Crystal record: CaZn2O3 (I4/mmm)

This crystal was built from MgZn2O3 (I4/mmm; itself made from ZnO by substitution) by replacing Mg by Ca.

VASP relaxed the cell in r2SCAN, with PBE PAW potentials (O, Ca_sv, Zn), a 520 eV cutoff, Gaussian smearing of 0.1 eV. That geometry also served for PBE (VASP). A copy was also relaxed with PBEsol (Quantum ESPRESSO) and the machine-learned potential SevenNet-0.

Computing times, on virtual CPUs of a shared server
Method | k-points | One run
r2SCAN (VASP) | 13×13×13 | not given
r2SCAN (GPAW) | 13×13×13 | 28 min on 8 CPUs
PBEsol (Quantum ESPRESSO) | 13×13×13 | not given
PBE (VASP) | 13×13×13 | not given
SCAN (VASP) | 13×13×13 | not given
SevenNet-0 | n/a | under 1 s on 1 CPU
One run is the wall time to compute the 6-atom cell from scratch, at fixed geometry with those k-points, plus any analysis of its bands, orbitals and charges, which differs between methods.

A machine-learned potential finds that this structure, once disturbed, distorts and gains at least 82 meV per atom. In r2SCAN, the valence edge lies off the points of symmetry and was only roughly located, which at times puts the hole mass 10% or more off.

The crystal is tetragonal (I4/mmm). Its primitive cell in fractional coordinates:
a, b, c = 3.22, 3.22, 6.88 Å; α, β, γ = 103.54°, 76.46°, 90°
O 0.5 0.5 0
O 0.1753 0.8247 0.6494
O 0.8247 0.1753 0.3506
Ca 0 0 0
Zn 0.3294 0.6706 0.3411
Zn 0.6706 0.3294 0.6589

Ca has 6 O at 2.28 Å; Zn has 6 O at 2.00 to 2.28 Å.

Band gap (eV): r2SCAN gives 1.71, PBEsol gives 1.16, PBE gives 1.13
Formation energy (eV/atom): r2SCAN gives −2.047, PBEsol gives −1.874, SevenNet-0 gives −1.841
Volume per atom (Å³): r2SCAN gives 11.22, PBEsol gives 11.07, SevenNet-0 gives 11.52
Bulk modulus (GPa): SevenNet-0 gives 134
Harmonic-mean electron mass (m_e): r2SCAN gives 0.231, PBEsol gives 0.205, PBE gives 0.202
Harmonic-mean hole mass (m_e): r2SCAN gives 0.98, PBEsol gives 0.95

In r2SCAN the gap is indirect; the valence edge is mainly O p and Zn d; the conduction edge is mainly Zn s and O s.

At 0 K, SevenNet-0 finds it unstable, with imaginary vibration at the zone centre (down to 103i cm⁻¹).